Relaxed structures: NbVO5

Films of NbVO5 with (010) faces were cut to different thicknesses. Each has the bulk's composition, and bare surfaces. Indices refer to the conventional cell of the ordered crystal (Cm). The in-plane lattice was held at the bulk's, and all atoms relaxed.

The (010) surface of NbVO5 (Cm), 3.7 Å film, relaxed in r2SCAN+rVV10:
14
Lattice="4.008 0.0014 0 -0.1676 12.2614 0 0 0 14.8497" pbc="T T F"
O 3.745 9.82 6.041
O 1.915 7.844 6.215
O 0.068 2.638 6.564
Nb 0.16 7.907 6.665
O 2.006 4.332 6.972
O -0.043 6.053 7.007
V 3.586 4.324 7.244
V 3.503 10.455 7.606
O -0.127 12.184 7.843
O 1.922 10.463 7.878
Nb 0.244 1.777 8.184
O -0.016 8.769 8.286
O 1.999 1.713 8.635
O 3.829 3.69 8.808

The (010) surface of NbVO5 (Cm), 5.5 Å film, relaxed in r2SCAN+rVV10:
21
Lattice="4.008 0.0014 0 -0.1676 12.2614 0 0 0 16.6993" pbc="T T F"
O -0.076 5.979 5.845
O 1.997 7.89 6.075
O 1.896 4.413 6.425
O 3.91 2.698 6.542
Nb 0.279 7.739 6.531
V 3.476 4.413 6.616
O -0.114 9.616 6.913
O 0.019 0.083 8.35
Nb 0.161 1.951 8.35
O 1.951 2.076 8.35
O 3.741 4.613 8.35
O 0.357 7.248 8.35
O 1.917 10.589 8.35
V 3.512 10.572 8.35
O -0.114 9.616 9.786
V 3.476 4.413 10.083
O 3.91 2.698 10.158
Nb 0.279 7.739 10.168
O 1.896 4.413 10.274
O 1.997 7.89 10.624
O -0.076 5.979 10.855

The (010) surface of NbVO5 (Cm), 7.4 Å film, relaxed in r2SCAN+rVV10:
28
Lattice="4.008 0.0014 0 -0.1676 12.2614 0 0 0 18.549" pbc="T T F"
O 3.923 5.836 6.099
O 1.939 7.756 6.274
O 3.874 2.966 6.608
Nb 0.173 7.668 6.642
O 3.851 9.62 6.603
V 3.538 4.537 7.227
O 1.955 4.718 7.399
O 0.036 0.11 7.514
V 3.489 10.688 7.901
O 1.896 10.702 7.991
Nb 0.275 1.844 8.197
O 2.046 1.917 8.294
O -0.001 7.407 8.439
O -0.026 3.941 8.962
O -0.11 10.072 9.587
O 0.083 1.276 10.11
O 1.962 8.048 10.255
Nb 0.192 7.974 10.352
O 1.98 4.571 10.558
V 3.573 4.558 10.648
O -0.048 6.24 11.035
O 1.871 10.849 11.15
V 3.454 10.667 11.322
Nb 0.256 1.538 11.907
O 3.935 3.489 11.946
O 3.79 9.097 11.941
O 2.022 1.626 12.275
O 3.839 11.966 12.45

The (010) surface of NbVO5 (Cm), 9.2 Å film, relaxed in r2SCAN+rVV10:
35
Lattice="4.008 0.0014 0 -0.1676 12.2614 0 0 0 20.3987" pbc="T T F"
O -0.075 6.002 5.955
O 1.912 8.016 6.022
O 3.941 2.664 6.38
O 1.945 4.425 6.548
Nb 0.163 7.842 6.482
V 3.534 4.377 6.654
O 3.829 9.797 6.962
Nb 0.201 1.965 8.21
O 1.974 1.96 8.243
O 3.984 0.056 8.279
O 0.186 7.534 8.265
O 3.876 4.111 8.369
V 3.505 10.609 8.446
O 1.91 10.531 8.577
O 3.94 2.389 10.199
O 1.884 4.293 10.199
V 3.468 4.32 10.199
O 3.901 5.957 10.199
Nb 0.366 7.827 10.199
O 2.131 7.918 10.199
O -0.069 9.86 10.199
O 1.91 10.531 11.822
O 3.876 4.111 12.03
V 3.505 10.609 11.953
O 3.984 0.056 12.119
O 0.186 7.534 12.133
Nb 0.201 1.965 12.189
O 1.974 1.96 12.156
O 3.829 9.797 13.436
V 3.534 4.377 13.744
O 1.945 4.425 13.851
Nb 0.163 7.842 13.916
O 3.941 2.664 14.019
O -0.075 6.002 14.444
O 1.912 8.016 14.377
